Computed properties of PbAl2ZrO6 (Imm2)

This crystal was modelled from BaAl2ZrO6 (Imm2; itself made from LaAlO3 by substitution) by replacing Ba by Pb.

The geometry is from PBEsol (VASP, 520 eV cutoff) under symmetry constraints. Single-point runs followed with the hybrid HSE06@PBE (GPAW). Values from the machine-learned potential MACE-MPA-0 follow a separate relaxation.

Computing times, on virtual CPUs of a shared server
Method | k-points | One run
PBEsol (VASP) | 7×7×7 | not given
r2SCAN (VASP) | 7×7×7 | not given
HSE06@PBE (GPAW) | 4×4×4 | 3.6 min on 6 CPUs
MACE-MPA-0 | n/a | under 1 s on 1 CPU
One run is the wall time to compute the 10-atom cell from scratch, at fixed geometry with those k-points, plus any analysis of its bands, orbitals and charges, which differs between methods.

A machine-learned potential finds that this structure, once disturbed, distorts and gains at least 16 meV per atom. The HSE06@PBE k-mesh misses a band edge, which was reached by a step of 0.21 eV along the PBEsol bands. Spin-orbit coupling is left out of the properties listed below, though the crystal holds Pb. In PBEsol, the valence edge lies off the points of symmetry and was only roughly located, which at times puts the hole mass 10% or more off.

Property | Method and value
Band gap (eV) | PBEsol gives 2.29, HSE06@PBE gives 3.93
Formation energy (eV/atom) | PBEsol gives −2.714, MACE-MPA-0 gives −2.727
Volume per atom (Å³) | PBEsol gives 10.50, MACE-MPA-0 gives 10.99
Harmonic-mean electron mass (m_e) | PBEsol gives 1.054
Harmonic-mean hole mass (m_e) | PBEsol gives 1.21

In PBEsol the gap is indirect; the valence edge is mainly O p and Pb s; the conduction edge is mainly Zr d.

At 0 K, MACE-MPA-0 finds it unstable, with imaginary vibration at the zone centre (down to 199i cm⁻¹).

The crystal is orthorhombic (Imm2). Its primitive cell in fractional coordinates:
a, b, c = 5.287, 5.287, 5.287 Å; α, β, γ = 119°, 90.62°, 120.29°
O 0.5265 0.4466 0.5282
O 0.5265 0.9983 0.0798
O 0.9184 0.4466 0.9202
O 0.9184 0.9983 0.4718
O 0.1366 0.6366 0.5
O 0.4389 0.4389 0
Al 0.2563 0.5009 0.7554
Al 0.7454 0.5009 0.2446
Zr 0.5344 0.0344 0.5
Pb 0.9986 0.9986 0